Crystal record: YAgSeTe (R3m)

This crystal was built from LaAgSeTe (R3m; itself made from CaTe by substitution) by replacing La by Y.

How was it computed?
PBE+D3(BJ): plane-wave DFT (VASP), gave the structure
PET-OMat-S+D3(BJ): machine-learned potential, relaxed for itself

Computing times, on virtual CPUs of a shared server
Method | k-points | One run
PBE+D3(BJ) (VASP) | 8×8×8 | 57 s on 1 CPU
PET-OMat-S+D3(BJ) | n/a | under 1 s on 1 CPU
One run is the wall time to compute the 4-atom cell from scratch, at fixed geometry with those k-points, plus any analysis of its bands, orbitals and charges, which differs between methods.

A machine-learned potential finds that this structure, once disturbed, distorts and gains at least 10 meV per atom. Spin-orbit coupling is left out of the properties listed below, though the crystal holds Te.

Where are the atoms?
data_YAgSeTe
_symmetry_space_group_name_H-M 'R3m'
_symmetry_Int_Tables_number 160
_cell_length_a 4.241
_cell_length_b 4.241
_cell_length_c 19.657
_cell_angle_alpha 90
_cell_angle_beta 90
_cell_angle_gamma 120
loop_
_atom_site_label
_atom_site_fract_x
_atom_site_fract_y
_atom_site_fract_z
Se1 0 0 0.7494
Ag1 0 0 0.4946
Te1 0 0 0.2474
Y1 0 0 0.0086

What is known of its stability?
At 0 K, PET-OMat-S+D3(BJ) finds it unstable, with imaginary vibration in a supercell of 16 atoms (down to 34i cm⁻¹).

What does the calculation predict?
Property | Method and value
Band gap (eV) | PBE+D3(BJ) gives 1.04
Formation energy (eV/atom) | PBE+D3(BJ) gives −1.012, PET-OMat-S+D3(BJ) gives −1.021
Volume per atom (Å³) | PBE+D3(BJ) gives 25.51, PET-OMat-S+D3(BJ) gives 25.51
Bulk modulus (GPa) | PET-OMat-S+D3(BJ) gives 60
Harmonic-mean electron mass (m_e) | PBE+D3(BJ) gives 0.733
Harmonic-mean hole mass (m_e) | PBE+D3(BJ) gives 0.24

In PBE+D3(BJ) the gap is indirect; the valence edge is mainly Te p and Ag d; the conduction edge is mainly Y d.